Relaxed structures: Sc3AlN4

One point defect at a time was put into Sc3AlN4: N vacancy (next to 1 Al and 5 Sc); Al vacancy; N interstitial. The perfect cell has 32 atoms. Its lattice was held, and the atoms relaxed.

A neutral N vacancy (next to 1 Al and 5 Sc) in Sc3AlN4 (Cmmm), 32-atom cell, relaxed in LDA:
{"group": "Fmm2", "cell": {"a": 6.139, "b": 12.231, "c": 17.434}, "sites": [["Al", "4a", 0, 0, 0.2495], ["Al", "4a", 0, 0, 0.7572], ["Al", "8c", 0, 0.2487, 0.4995], ["N", "4a", 0, 0, 0.127], ["N", "4a", 0, 0, 0.373], ["N", "4a", 0, 0, 0.8726], ["N", "8c", 0, 0.2498, 0.1232], ["N", "8c", 0, 0.2499, 0.8771], ["N", "16e", 0.2479, 0.1312, 0.5004], ["N", "16e", 0.2488, 0.1175, 0.7493], ["Sc", "4a", 0, 0, 0.0001], ["Sc", "4a", 0, 0, 0.4942], ["Sc", "8c", 0, 0.2486, 0.7505], ["Sc", "16e", 0.2452, 0.1269, 0.1251], ["Sc", "16e", 0.2498, 0.1258, 0.8749]]}

A neutral Al vacancy in Sc3AlN4 (Cmmm), 32-atom cell, spin-polarized, relaxed in LDA:
{"group": "Fmmm", "cell": {"a": 6.139, "b": 12.231, "c": 17.434}, "sites": [["Al", "4a", 0, 0, 0], ["Al", "8c", 0, 0.25, 0.25], ["N", "8i", 0, 0, 0.1224], ["N", "8i", 0, 0, 0.3667], ["N", "16k", 0.25, 0.1326, 0.25], ["N", "16m", 0, 0.2484, 0.3721], ["N", "16o", 0.2231, 0.1271, 0], ["Sc", "8h", 0, 0.2392, 0.5], ["Sc", "8i", 0, 0, 0.2483], ["Sc", "32p", 0.248, 0.1236, 0.3766]]}
